Relaxed structures: Ti3TaC2

In Ti3TaC2, one C atom in 16 was replaced by N, F or P. All runs used one cell of 48 atoms, in which the atoms and the lattice relaxed.

Ti3TaC2 (P63/mmc), relaxed in vdW-DF3-opt1 (Quantum ESPRESSO):
{"group": "P6_3/mmc", "cell": {"a": 3.007, "c": 19.469}, "sites": [["C", "4f", "1/3", "2/3", 0.5661], ["Ta", "2b", 0, 0, 0.25], ["Ti", "2a", 0, 0, 0], ["Ti", "4f", "1/3", "2/3", 0.1242]]}

Ti3TaC2 (P63/mmc), relaxed in HSE06 (our DFT code):
{"group": "P6_3/mmc", "cell": {"a": 3.012, "c": 19.623}, "sites": [["C", "4f", "1/3", "2/3", 0.0656], ["Ta", "2b", 0, 0, 0.25], ["Ti", "2a", 0, 0, 0], ["Ti", "4f", "1/3", "2/3", 0.6227]]}

N substituting for C in Ti3TaC2 (P63/mmc), 1 in 16, relaxed in r2SCAN (our DFT code):
{"group": "P3m1", "cell": {"a": 6.043, "c": 19.617}, "sites": [["C", "1a", 0, 0, 0.0661], ["C", "1c", "2/3", "1/3", 0.5651], ["C", "1c", "2/3", "1/3", 0.9342], ["C", "3d", 0.1663, 0.3326, 0.5653], ["C", "3d", 0.1667, 0.3333, 0.9342], ["C", "3d", 0.5, 0, 0.0662], ["C", "3d", 0.5001, 0.0002, 0.434], ["N", "1a", 0, 0, 0.4341], ["Ta", "1b", "1/3", "2/3", 0.2511], ["Ta", "1b", "1/3", "2/3", 0.7495], ["Ta", "3d", 0.3296, 0.1648, 0.2506], ["Ta", "3d", 0.334, 0.167, 0.7497], ["Ti", "1a", 0, 0, 0.6234], ["Ti", "1a", 0, 0, 0.8766], ["Ti", "1b", "1/3", "2/3", 0.0002], ["Ti", "1b", "1/3", "2/3", 0.4998], ["Ti", "1c", "2/3", "1/3", 0.1239], ["Ti", "1c", "2/3", "1/3", 0.3756], ["Ti", "3d", 0, 0.5, 0.8765], ["Ti", "3d", 0.1656, 0.3312, 0.3769], ["Ti", "3d", 0.1666, 0.3333, 0.1238], ["Ti", "3d", 0.3334, 0.1667, 0.0002], ["Ti", "3d", 0.3337, 0.1668, 0.4998], ["Ti", "3d", 0.5001, 0.0002, 0.6231]]}

N substituting for C in Ti3TaC2 (P63/mmc), 1 in 16, relaxed in PBEsol (our DFT code):
{"group": "P3m1", "cell": {"a": 5.995, "c": 19.438}, "sites": [["C", "1a", 0, 0, 0.0662], ["C", "1c", "2/3", "1/3", 0.5652], ["C", "1c", "2/3", "1/3", 0.9341], ["C", "3d", 0, 0.5, 0.0662], ["C", "3d", 0.1664, 0.3328, 0.5654], ["C", "3d", 0.1667, 0.3333, 0.9341], ["C", "3d", 0.5001, 0.0002, 0.434], ["N", "1a", 0, 0, 0.4341], ["Ta", "1b", "1/3", "2/3", 0.251], ["Ta", "1b", "1/3", "2/3", 0.7496], ["Ta", "3d", 0.3314, 0.1657, 0.2505], ["Ta", "3d", 0.3336, 0.1668, 0.7497], ["Ti", "1a", 0, 0, 0.6237], ["Ti", "1a", 0, 0, 0.8762], ["Ti", "1b", "1/3", "2/3", 0.0001], ["Ti", "1b", "1/3", "2/3", 0.4999], ["Ti", "1c", "2/3", "1/3", 0.1241], ["Ti", "1c", "2/3", "1/3", 0.3754], ["Ti", "3d", 0, 0.5, 0.8762], ["Ti", "3d", 0.1656, 0.3311, 0.3768], ["Ti", "3d", 0.1666, 0.3333, 0.1241], ["Ti", "3d", 0.3331, 0.1666, 0.4997], ["Ti", "3d", 0.3333, 0.1667, 0.0001], ["Ti", "3d", 0.5001, 0.0003, 0.6233]]}

N substituting for C in Ti3TaC2 (P63/mmc), 1 in 16, relaxed in vdW-DF3-opt1 (Quantum ESPRESSO):
{"group": "P3m1", "cell": {"a": 6.008, "c": 19.451}, "sites": [["C", "1a", 0, 0, 0.0663], ["C", "1c", "2/3", "1/3", 0.5654], ["C", "1c", "2/3", "1/3", 0.9339], ["C", "3d", 0, 0.5, 0.0664], ["C", "3d", 0.1664, 0.3328, 0.5656], ["C", "3d", 0.1667, 0.3333, 0.9339], ["C", "3d", 0.5001, 0.0001, 0.4338], ["N", "1a", 0, 0, 0.434], ["Ta", "1b", "1/3", "2/3", 0.2509], ["Ta", "1b", "1/3", "2/3", 0.7495], ["Ta", "3d", 0.3307, 0.1654, 0.2505], ["Ta", "3d", 0.3337, 0.1669, 0.7497], ["Ti", "1a", 0, 0, 0.6241], ["Ti", "1a", 0, 0, 0.8758], ["Ti", "1b", "1/3", "2/3", 0.0001], ["Ti", "1b", "1/3", "2/3", 0.4999], ["Ti", "1c", "2/3", "1/3", 0.1245], ["Ti", "1c", "2/3", "1/3", 0.375], ["Ti", "3d", 0, 0.5, 0.8758], ["Ti", "3d", 0.1656, 0.3311, 0.3763], ["Ti", "3d", 0.1666, 0.3333, 0.1245], ["Ti", "3d", 0.3332, 0.1666, 0.4997], ["Ti", "3d", 0.3334, 0.1667, 0.0001], ["Ti", "3d", 0.5001, 0.0003, 0.6238]]}

N substituting for C in Ti3TaC2 (P63/mmc), 1 in 16, relaxed in HSE06 (our DFT code):
{"group": "P3m1", "cell": {"a": 6.018, "c": 19.599}, "sites": [["C", "1a", 0, 0, 0.0658], ["C", "1c", "2/3", "1/3", 0.5648], ["C", "1c", "2/3", "1/3", 0.9345], ["C", "3d", 0.1663, 0.3326, 0.5649], ["C", "3d", 0.1667, 0.3333, 0.9345], ["C", "3d", 0.5, 0.0001, 0.0659], ["C", "3d", 0.5001, 0.0002, 0.4342], ["N", "1a", 0, 0, 0.4343], ["Ta", "1b", "1/3", "2/3", 0.2512], ["Ta", "1b", "1/3", "2/3", 0.7495], ["Ta", "3d", 0.3276, 0.1638, 0.2507], ["Ta", "3d", 0.3344, 0.1672, 0.7496], ["Ti", "1a", 0, 0, 0.6226], ["Ti", "1a", 0, 0, 0.8773], ["Ti", "1b", "1/3", "2/3", 0.0002], ["Ti", "1b", "1/3", "2/3", 0.4998], ["Ti", "1c", "2/3", "1/3", 0.1233], ["Ti", "1c", "2/3", "1/3", 0.3761], ["Ti", "3d", 0, 0.5, 0.8772], ["Ti", "3d", 0.1657, 0.3315, 0.3775], ["Ti", "3d", 0.1666, 0.3332, 0.1232], ["Ti", "3d", 0.3334, 0.1667, 0.0002], ["Ti", "3d", 0.3338, 0.1669, 0.4997], ["Ti", "3d", 0.5001, 0.0001, 0.6223]]}

F substituting for C in Ti3TaC2 (P63/mmc), 1 in 16, relaxed in r2SCAN (our DFT code):
{"group": "P3m1", "cell": {"a": 6.053, "c": 19.625}, "sites": [["C", "1a", 0, 0, 0.066], ["C", "1c", "2/3", "1/3", 0.5661], ["C", "1c", "2/3", "1/3", 0.9343], ["C", "3d", 0.1657, 0.3314, 0.565], ["C", "3d", 0.1667, 0.3333, 0.9342], ["C", "3d", 0.5001, 0.0002, 0.0661], ["C", "3d", 0.5003, 0.0006, 0.434], ["F", "1a", 0, 0, 0.4354], ["Ta", "1b", "1/3", "2/3", 0.2488], ["Ta", "1b", "1/3", "2/3", 0.7497], ["Ta", "3d", 0.3317, 0.1658, 0.2511], ["Ta", "3d", 0.3337, 0.1668, 0.7499], ["Ti", "1a", 0, 0, 0.6236], ["Ti", "1a", 0, 0, 0.8768], ["Ti", "1b", "1/3", "2/3", 0.0002], ["Ti", "1b", "1/3", "2/3", 0.4995], ["Ti", "1c", "2/3", "1/3", 0.1238], ["Ti", "1c", "2/3", "1/3", 0.3766], ["Ti", "3d", 0.0032, 0.5016, 0.6249], ["Ti", "3d", 0.1664, 0.3328, 0.1236], ["Ti", "3d", 0.1756, 0.3513, 0.3709], ["Ti", "3d", 0.3335, 0.1667, 0.0002], ["Ti", "3d", 0.3473, 0.1736, 0.5031], ["Ti", "3d", 0.5001, 0.0001, 0.8768]]}

F substituting for C in Ti3TaC2 (P63/mmc), 1 in 16, relaxed in PBEsol (our DFT code):
{"group": "P3m1", "cell": {"a": 6.006, "c": 19.445}, "sites": [["C", "1a", 0, 0, 0.066], ["C", "1c", "2/3", "1/3", 0.5665], ["C", "1c", "2/3", "1/3", 0.9342], ["C", "3d", 0.1659, 0.3318, 0.5652], ["C", "3d", 0.1667, 0.3334, 0.9342], ["C", "3d", 0.5, 0.0001, 0.0661], ["C", "3d", 0.5004, 0.0008, 0.4339], ["F", "1a", 0, 0, 0.4347], ["Ta", "1b", "1/3", "2/3", 0.2491], ["Ta", "1b", "1/3", "2/3", 0.7499], ["Ta", "3d", 0.3317, 0.1658, 0.2508], ["Ta", "3d", 0.333, 0.1665, 0.75], ["Ti", "1a", 0, 0, 0.6239], ["Ti", "1a", 0, 0, 0.8765], ["Ti", "1b", "1/3", "2/3", 0.0002], ["Ti", "1b", "1/3", "2/3", 0.4997], ["Ti", "1c", "2/3", "1/3", 0.1241], ["Ti", "1c", "2/3", "1/3", 0.376], ["Ti", "3d", 0.0028, 0.5014, 0.6251], ["Ti", "3d", 0.1663, 0.3326, 0.1238], ["Ti", "3d", 0.1754, 0.3508, 0.3711], ["Ti", "3d", 0.3335, 0.1668, 0.0002], ["Ti", "3d", 0.3465, 0.1732, 0.5028], ["Ti", "3d", 0.5001, 0.0002, 0.8765]]}

F substituting for C in Ti3TaC2 (P63/mmc), 1 in 16, relaxed in vdW-DF3-opt1 (Quantum ESPRESSO):
{"group": "P3m1", "cell": {"a": 6.019, "c": 19.459}, "sites": [["C", "1a", 0, 0, 0.0662], ["C", "1c", "2/3", "1/3", 0.5666], ["C", "1c", "2/3", "1/3", 0.934], ["C", "3d", 0.1659, 0.3318, 0.5654], ["C", "3d", 0.1667, 0.3333, 0.934], ["C", "3d", 0.5001, 0.0002, 0.0663], ["C", "3d", 0.5004, 0.0009, 0.4338], ["F", "1a", 0, 0, 0.4348], ["Ta", "1b", "1/3", "2/3", 0.2489], ["Ta", "1b", "1/3", "2/3", 0.7498], ["Ta", "3d", 0.3314, 0.1657, 0.2508], ["Ta", "3d", 0.3331, 0.1666, 0.75], ["Ti", "1a", 0, 0, 0.6244], ["Ti", "1a", 0, 0, 0.876], ["Ti", "1b", "1/3", "2/3", 0.0001], ["Ti", "1b", "1/3", "2/3", 0.4996], ["Ti", "1c", "2/3", "1/3", 0.1245], ["Ti", "1c", "2/3", "1/3", 0.3755], ["Ti", "3d", 0.0027, 0.5014, 0.6255], ["Ti", "3d", 0.1664, 0.3327, 0.1243], ["Ti", "3d", 0.1753, 0.3506, 0.3707], ["Ti", "3d", 0.3335, 0.1667, 0.0001], ["Ti", "3d", 0.3465, 0.1732, 0.5029], ["Ti", "3d", 0.5001, 0.0002, 0.876]]}

F substituting for C in Ti3TaC2 (P63/mmc), 1 in 16, relaxed in HSE06 (our DFT code):
{"group": "P3m1", "cell": {"a": 6.03, "c": 19.598}, "sites": [["C", "1a", 0, 0, 0.0658], ["C", "1c", "2/3", "1/3", 0.5659], ["C", "1c", "2/3", "1/3", 0.9346], ["C", "3d", 0.1657, 0.3313, 0.5646], ["C", "3d", 0.1666, 0.3333, 0.9345], ["C", "3d", 0.5002, 0.0003, 0.4343], ["C", "3d", 0.5002, 0.0003, 0.0658], ["F", "1a", 0, 0, 0.4358], ["Ta", "1b", "1/3", "2/3", 0.2484], ["Ta", "1b", "1/3", "2/3", 0.7497], ["Ta", "3d", 0.3305, 0.1652, 0.2515], ["Ta", "3d", 0.3351, 0.1675, 0.7498], ["Ti", "1a", 0, 0, 0.6229], ["Ti", "1a", 0, 0, 0.8775], ["Ti", "1b", "1/3", "2/3", 0.0002], ["Ti", "1b", "1/3", "2/3", 0.4995], ["Ti", "1c", "2/3", "1/3", 0.1233], ["Ti", "1c", "2/3", "1/3", 0.3773], ["Ti", "3d", 0.0035, 0.5017, 0.6242], ["Ti", "3d", 0.1665, 0.333, 0.123], ["Ti", "3d", 0.1761, 0.3521, 0.3712], ["Ti", "3d", 0.3335, 0.1667, 0.0003], ["Ti", "3d", 0.3477, 0.1738, 0.5031], ["Ti", "3d", 0.5, 0.0001, 0.8775]]}

P substituting for C in Ti3TaC2 (P63/mmc), 1 in 16, relaxed in r2SCAN (our DFT code):
{"group": "P3m1", "cell": {"a": 6.09, "c": 19.694}, "sites": [["C", "1a", 0, 0, 0.0649], ["C", "1c", "2/3", "1/3", 0.5693], ["C", "1c", "2/3", "1/3", 0.934], ["C", "3d", 0.0003, 0.5001, 0.4346], ["C", "3d", 0.1667, 0.3335, 0.934], ["C", "3d", 0.1675, 0.335, 0.5677], ["C", "3d", 0.5002, 0.0003, 0.0651], ["P", "1a", 0, 0, 0.4314], ["Ta", "1b", "1/3", "2/3", 0.245], ["Ta", "1b", "1/3", "2/3", 0.7511], ["Ta", "3d", 0.3291, 0.1645, 0.7507], ["Ta", "3d", 0.3388, 0.1694, 0.2494], ["Ti", "1a", 0, 0, 0.6249], ["Ti", "1a", 0, 0, 0.8771], ["Ti", "1b", "1/3", "2/3", 0.5009], ["Ti", "1b", "1/3", "2/3", 0.9995], ["Ti", "1c", "2/3", "1/3", 0.1225], ["Ti", "1c", "2/3", "1/3", 0.3782], ["Ti", "3d", 0.0028, 0.5014, 0.6261], ["Ti", "3d", 0.1664, 0.3329, 0.122], ["Ti", "3d", 0.1799, 0.3598, 0.3703], ["Ti", "3d", 0.3336, 0.1668, 0.9996], ["Ti", "3d", 0.3463, 0.1731, 0.5038], ["Ti", "3d", 0.5001, 0.0003, 0.877]]}

P substituting for C in Ti3TaC2 (P63/mmc), 1 in 16, relaxed in PBEsol (our DFT code):
{"group": "P3m1", "cell": {"a": 6.041, "c": 19.517}, "sites": [["C", "1a", 0, 0, 0.0649], ["C", "1c", "2/3", "1/3", 0.5697], ["C", "1c", "2/3", "1/3", 0.934], ["C", "3d", 0.0002, 0.5001, 0.4346], ["C", "3d", 0.1667, 0.3334, 0.9339], ["C", "3d", 0.1674, 0.3348, 0.5678], ["C", "3d", 0.5001, 0.0003, 0.0651], ["P", "1a", 0, 0, 0.4314], ["Ta", "1b", "1/3", "2/3", 0.245], ["Ta", "1b", "1/3", "2/3", 0.7511], ["Ta", "3d", 0.3314, 0.1657, 0.7508], ["Ta", "3d", 0.3374, 0.1687, 0.2492], ["Ti", "1a", 0, 0, 0.6252], ["Ti", "1a", 0, 0, 0.8767], ["Ti", "1b", "1/3", "2/3", 0.5009], ["Ti", "1b", "1/3", "2/3", 0.9995], ["Ti", "1c", "2/3", "1/3", 0.1228], ["Ti", "1c", "2/3", "1/3", 0.3778], ["Ti", "3d", 0.0029, 0.5014, 0.6264], ["Ti", "3d", 0.1663, 0.3326, 0.1223], ["Ti", "3d", 0.18, 0.3601, 0.37], ["Ti", "3d", 0.3337, 0.1668, 0.9995], ["Ti", "3d", 0.3465, 0.1733, 0.5039], ["Ti", "3d", 0.5001, 0.0002, 0.8767]]}

P substituting for C in Ti3TaC2 (P63/mmc), 1 in 16, relaxed in vdW-DF3-opt1 (Quantum ESPRESSO):
{"group": "P3m1", "cell": {"a": 6.055, "c": 19.524}, "sites": [["C", "1a", 0, 0, 0.0651], ["C", "1c", "2/3", "1/3", 0.5699], ["C", "1c", "2/3", "1/3", 0.9338], ["C", "3d", 0.0002, 0.5001, 0.4344], ["C", "3d", 0.1667, 0.3334, 0.9337], ["C", "3d", 0.1674, 0.3349, 0.5681], ["C", "3d", 0.5002, 0.0003, 0.0653], ["P", "1a", 0, 0, 0.4312], ["Ta", "1b", "1/3", "2/3", 0.2448], ["Ta", "1b", "1/3", "2/3", 0.7511], ["Ta", "3d", 0.3298, 0.1649, 0.7508], ["Ta", "3d", 0.3374, 0.1687, 0.2491], ["Ti", "1a", 0, 0, 0.6258], ["Ti", "1a", 0, 0, 0.8763], ["Ti", "1b", "1/3", "2/3", 0.5009], ["Ti", "1b", "1/3", "2/3", 0.9995], ["Ti", "1c", "2/3", "1/3", 0.1233], ["Ti", "1c", "2/3", "1/3", 0.3774], ["Ti", "3d", 0.0029, 0.5014, 0.627], ["Ti", "3d", 0.1663, 0.3326, 0.1227], ["Ti", "3d", 0.1801, 0.3602, 0.3695], ["Ti", "3d", 0.3337, 0.1668, 0.9995], ["Ti", "3d", 0.3466, 0.1733, 0.504], ["Ti", "3d", 0.5001, 0.0002, 0.8763]]}

P substituting for C in Ti3TaC2 (P63/mmc), 1 in 16, relaxed in HSE06 (our DFT code):
{"group": "P3m1", "cell": {"a": 6.065, "c": 19.665}, "sites": [["C", "1a", 0, 0, 0.0646], ["C", "1c", "2/3", "1/3", 0.5689], ["C", "1c", "2/3", "1/3", 0.9343], ["C", "3d", 0.0005, 0.5003, 0.4349], ["C", "3d", 0.1668, 0.3336, 0.9343], ["C", "3d", 0.1676, 0.3352, 0.5673], ["C", "3d", 0.5002, 0.0004, 0.0649], ["P", "1a", 0, 0, 0.4317], ["Ta", "1b", "1/3", "2/3", 0.2446], ["Ta", "1b", "1/3", "2/3", 0.751], ["Ta", "3d", 0.3254, 0.1627, 0.7505], ["Ta", "3d", 0.3386, 0.1693, 0.2498], ["Ti", "1a", 0, 0, 0.6242], ["Ti", "1a", 0, 0, 0.8778], ["Ti", "1b", "1/3", "2/3", 0.5009], ["Ti", "1b", "1/3", "2/3", 0.9994], ["Ti", "1c", "2/3", "1/3", 0.1219], ["Ti", "1c", "2/3", "1/3", 0.3787], ["Ti", "3d", 0.0028, 0.5014, 0.6255], ["Ti", "3d", 0.1666, 0.3332, 0.1214], ["Ti", "3d", 0.1797, 0.3594, 0.3709], ["Ti", "3d", 0.3336, 0.1668, 0.9996], ["Ti", "3d", 0.3463, 0.1732, 0.5038], ["Ti", "3d", 0.5001, 0.0003, 0.8776]]}
